Relaxed structures: Pt2GeSi

A uniaxial stress strained Pt2GeSi along [100]. Positive strain is tensile. Indices refer to the conventional cell of the ordered crystal (Pmc21). The atoms and the rest of the lattice relaxed, so that the only stress is the imposed one.

Pt2GeSi (Pmc21), -1.6% uniaxial strain along [100], relaxed in PBEsol (GPAW):
{"group": "Pmc2_1", "cell": {"a": 3.594, "b": 6.066, "c": 5.697}, "sites": [["Ge", "2a", 0, 0.3353, 0.1814], ["Pt", "2a", 0, 0.051, 0.4985], ["Pt", "2b", 0.5, 0.4335, 0.5036], ["Si", "2b", 0.5, 0.1667, 0.8165]]}

Pt2GeSi (Pmc21), -0.8% uniaxial strain along [100], relaxed in PBEsol (GPAW):
{"group": "Pmc2_1", "cell": {"a": 3.623, "b": 6.048, "c": 5.678}, "sites": [["Ge", "2a", 0, 0.3369, 0.1812], ["Pt", "2a", 0, 0.051, 0.4984], ["Pt", "2b", 0.5, 0.4332, 0.5036], ["Si", "2b", 0.5, 0.1653, 0.8168]]}

Pt2GeSi (Pmc21), +0.8% uniaxial strain along [100], relaxed in PBEsol (GPAW):
{"group": "Pmc2_1", "cell": {"a": 3.682, "b": 6.01, "c": 5.646}, "sites": [["Ge", "2a", 0, 0.34, 0.1809], ["Pt", "2a", 0, 0.0508, 0.4978], ["Pt", "2b", 0.5, 0.4326, 0.5039], ["Si", "2b", 0.5, 0.1625, 0.8174]]}

Pt2GeSi (Pmc21), +1.6% uniaxial strain along [100], relaxed in PBEsol (GPAW):
{"group": "Pmc2_1", "cell": {"a": 3.711, "b": 5.99, "c": 5.631}, "sites": [["Ge", "2a", 0, 0.3416, 0.1808], ["Pt", "2a", 0, 0.0508, 0.4975], ["Pt", "2b", 0.5, 0.4324, 0.504], ["Si", "2b", 0.5, 0.1611, 0.8177]]}

Pt2GeSi (Pmc21), +1.6% uniaxial strain along [100], other dimensions held, relaxed in PBEsol (GPAW):
{"group": "Pmc2_1", "cell": {"a": 3.711, "b": 6.031, "c": 5.66}, "sites": [["Ge", "2a", 0, 0.3409, 0.1818], ["Pt", "2a", 0, 0.0497, 0.496], ["Pt", "2b", 0.5, 0.4325, 0.5055], ["Si", "2b", 0.5, 0.1617, 0.8167]]}
